Zn3Al4Ga (R-3m)

Zn3Al4Ga was built from Zn3Ga5 (R-3m) by replacing 80% of the Ga by Al in an ordered pattern.

How was it computed?
r2SCAN: meta-GGA DFT (our DFT code), gave the structure
HSE06: hybrid DFT (our DFT code), relaxed for itself
PBEsol: plane-wave DFT (our DFT code), relaxed for itself

Computing times, on virtual CPUs of a shared AMD EPYC server
Method | k-points | One run
r2SCAN (our DFT code) | 8×8×8 | 39 s on 1 CPU
PBEsol (our DFT code) | 8×8×8 | 29 s on 1 CPU
r2SCAN+D3(BJ) (GPAW) | 8×8×8 | not given
HISS (our DFT code) | 7×7×7 | 41 s on 4 CPUs
HSE06 (our DFT code) | 7×7×7 | 39 s on 4 CPUs
One run is the wall time to compute the 8-atom cell from scratch, at fixed geometry with those k-points, plus any analysis of its bands, orbitals and charges, which differs between methods.

HSE06 tends to make a metal's bands too wide and its moments too large, so a GGA is often nearer to measurement. The density of states is a broadened average over interpolated bands, and can be 20% or more from the value at the Fermi level itself. A review of the runs doubts the shear modulus from HISS (our DFT code), as the k-mesh, or the interpolation on it, may be too coarse.

Where are the atoms?
The crystal is trigonal (R-3m). Its primitive cell in POSCAR format:
Zn3Al4Ga
1.0
2.8585 1.6504 4.3939
-2.8585 1.6504 4.3939
0 -3.3007 4.3939
Zn Al Ga
3 4 1
Direct
0 0 0.5
0.5 0 0
0 0.5 0
0 0 0
0.5 0.5 0
0 0.5 0.5
0.5 0 0.5
0.5 0.5 0.5

What does the calculation predict?
Property | Method and value
Formation energy (eV/atom) | r2SCAN gives 0.051, HSE06 gives 0.028, PBEsol gives 0.026
Volume per atom (Å³) | r2SCAN gives 15.55, HSE06 gives 16.09, PBEsol gives 15.60
Bulk modulus (GPa) | r2SCAN gives 85, HSE06 gives 76, PBEsol gives 76
Density of states within 0.4 eV of E_F (states/eV per atom) | r2SCAN gives 0.32, HSE06 gives 0.28, PBEsol gives 0.33
Shear modulus (GPa) | r2SCAN gives 24

It has no band gap in r2SCAN. It has none in HISS or HSE06 either. With 10×10×10 k-points in place of 8×8×8, r2SCAN gives a shear modulus of 27 GPa. The hybrid HISS in our DFT code disagrees on the shear modulus, giving 50 GPa.

What is known of its stability?
At 0 K, PBEsol finds no imaginary vibration at the zone centre. In r2SCAN it is unstable against its elements.